Relaxed structures: LiCuGa2Se4

A uniaxial stress strained LiCuGa2Se4 along [100]. Positive strain is tensile. Indices refer to the conventional cell of the ordered crystal (I-42m). On the tetragonal axes of the simpler crystal in which Li and Cu aren't told apart, [100] is of the type <110>. The atoms and the rest of the lattice relaxed, so that the only stress is the imposed one.

LiCuGa2Se4 (I-42m), relaxed in BEEF-vdW (VASP):
{"group": "I-42m", "cell": {"a": 5.643, "c": 11.792}, "sites": [["Cu", "2b", 0, 0, 0.5], ["Ga", "4d", 0, 0.5, 0.25], ["Li", "2a", 0, 0, 0], ["Se", "8i", 0.2472, 0.2472, 0.6248]]}

LiCuGa2Se4 (I-42m), -0.5% uniaxial strain along [100], relaxed in HSE06 (our DFT code):
{"group": "I222", "cell": {"a": 5.517, "b": 5.558, "c": 11.738}, "sites": [["Cu", "2c", 0, 0, 0.5], ["Ga", "4j", 0, 0.5, 0.2501], ["Li", "2a", 0, 0, 0], ["Se", "8k", 0.2466, 0.2464, 0.6269]]}

LiCuGa2Se4 (I-42m), -0.5% uniaxial strain along [100], relaxed in PBEsol (our DFT code):
{"group": "I222", "cell": {"a": 5.501, "b": 5.54, "c": 11.517}, "sites": [["Cu", "2c", 0, 0, 0.5], ["Ga", "4j", 0, 0.5, 0.2502], ["Li", "2a", 0, 0, 0], ["Se", "8k", 0.2445, 0.2442, 0.6238]]}

LiCuGa2Se4 (I-42m), -0.5% uniaxial strain along [100], relaxed in r2SCAN (our DFT code):
{"group": "I222", "cell": {"a": 5.513, "b": 5.553, "c": 11.636}, "sites": [["Cu", "2c", 0, 0, 0.5], ["Ga", "4j", 0, 0.5, 0.2501], ["Li", "2a", 0, 0, 0], ["Se", "8k", 0.245, 0.2448, 0.6256]]}

LiCuGa2Se4 (I-42m), -0.5% uniaxial strain along [100], relaxed in BEEF-vdW (VASP):
{"group": "I222", "cell": {"a": 5.615, "b": 5.655, "c": 11.81}, "sites": [["Cu", "2c", 0, 0, 0.5], ["Ga", "4j", 0, 0.5, 0.2501], ["Li", "2a", 0, 0, 0], ["Se", "8k", 0.2474, 0.2471, 0.6248]]}

LiCuGa2Se4 (I-42m), +0.5% uniaxial strain along [100], relaxed in HSE06 (our DFT code):
{"group": "I222", "cell": {"a": 5.531, "b": 5.573, "c": 11.706}, "sites": [["Cu", "2c", 0, 0, 0.5], ["Ga", "4j", 0, 0.5, 0.2501], ["Li", "2a", 0, 0, 0], ["Se", "8k", 0.2465, 0.2463, 0.3732]]}

LiCuGa2Se4 (I-42m), +0.5% uniaxial strain along [100], relaxed in PBEsol (our DFT code):
{"group": "I222", "cell": {"a": 5.516, "b": 5.556, "c": 11.48}, "sites": [["Cu", "2c", 0, 0, 0.5], ["Ga", "4j", 0, 0.5, 0.2502], ["Li", "2a", 0, 0, 0], ["Se", "8k", 0.2444, 0.2441, 0.3763]]}

LiCuGa2Se4 (I-42m), +0.5% uniaxial strain along [100], relaxed in r2SCAN (our DFT code):
{"group": "I222", "cell": {"a": 5.528, "b": 5.569, "c": 11.602}, "sites": [["Cu", "2c", 0, 0, 0.5], ["Ga", "4j", 0, 0.5, 0.2501], ["Li", "2a", 0, 0, 0], ["Se", "8k", 0.2449, 0.2447, 0.3745]]}

LiCuGa2Se4 (I-42m), +0.5% uniaxial strain along [100], relaxed in BEEF-vdW (VASP):
{"group": "I222", "cell": {"a": 5.631, "b": 5.672, "c": 11.774}, "sites": [["Cu", "2c", 0, 0, 0.5], ["Ga", "4j", 0, 0.5, 0.2501], ["Li", "2a", 0, 0, 0], ["Se", "8k", 0.2473, 0.247, 0.3753]]}

LiCuGa2Se4 (I-42m), +1% uniaxial strain along [100], relaxed in HSE06 (our DFT code):
{"group": "I222", "cell": {"a": 5.518, "b": 5.6, "c": 11.69}, "sites": [["Cu", "2c", 0, 0, 0.5], ["Ga", "4j", 0, 0.5, 0.2502], ["Li", "2a", 0, 0, 0], ["Se", "8k", 0.2466, 0.2462, 0.3732]]}

LiCuGa2Se4 (I-42m), +1% uniaxial strain along [100], relaxed in PBEsol (our DFT code):
{"group": "I222", "cell": {"a": 5.505, "b": 5.584, "c": 11.462}, "sites": [["Cu", "2c", 0, 0, 0.5], ["Ga", "4j", 0, 0.5, 0.2503], ["Li", "2a", 0, 0, 0], ["Se", "8k", 0.2445, 0.2438, 0.3763]]}

LiCuGa2Se4 (I-42m), +1% uniaxial strain along [100], relaxed in r2SCAN (our DFT code):
{"group": "I222", "cell": {"a": 5.516, "b": 5.597, "c": 11.585}, "sites": [["Cu", "2c", 0, 0, 0.5], ["Ga", "4j", 0, 0.5, 0.2502], ["Li", "2a", 0, 0, 0], ["Se", "8k", 0.245, 0.2445, 0.3745]]}

LiCuGa2Se4 (I-42m), +1% uniaxial strain along [100], relaxed in BEEF-vdW (VASP):
{"group": "I222", "cell": {"a": 5.619, "b": 5.7, "c": 11.757}, "sites": [["Cu", "2c", 0, 0, 0.5], ["Ga", "4j", 0, 0.5, 0.2502], ["Li", "2a", 0, 0, 0], ["Se", "8k", 0.2473, 0.2469, 0.3753]]}

LiCuGa2Se4 (I-42m), +1% uniaxial strain along [100], other dimensions held, relaxed in HSE06 (our DFT code):
{"group": "I222", "cell": {"a": 5.545, "b": 5.6, "c": 11.723}, "sites": [["Cu", "2c", 0, 0, 0.5], ["Ga", "4j", 0, 0.5, 0.2501], ["Li", "2a", 0, 0, 0], ["Se", "8k", 0.2462, 0.246, 0.3729]]}

LiCuGa2Se4 (I-42m), +1% uniaxial strain along [100], other dimensions held, relaxed in PBEsol (our DFT code):
{"group": "I222", "cell": {"a": 5.528, "b": 5.584, "c": 11.498}, "sites": [["Cu", "2c", 0, 0, 0.5], ["Ga", "4j", 0, 0.5, 0.2502], ["Li", "2a", 0, 0, 0], ["Se", "8k", 0.244, 0.2436, 0.3761]]}

LiCuGa2Se4 (I-42m), +1% uniaxial strain along [100], other dimensions held, relaxed in r2SCAN (our DFT code):
{"group": "I222", "cell": {"a": 5.541, "b": 5.597, "c": 11.619}, "sites": [["Cu", "2c", 0, 0, 0.5], ["Ga", "4j", 0, 0.5, 0.2502], ["Li", "2a", 0, 0, 0], ["Se", "8k", 0.2446, 0.2442, 0.3743]]}

LiCuGa2Se4 (I-42m), +1% uniaxial strain along [100], other dimensions held, relaxed in BEEF-vdW (VASP):
{"group": "I222", "cell": {"a": 5.644, "b": 5.7, "c": 11.791}, "sites": [["Cu", "2c", 0, 0, 0.5], ["Ga", "4j", 0, 0.5, 0.2501], ["Li", "2a", 0, 0, 0], ["Se", "8k", 0.247, 0.2467, 0.3751]]}
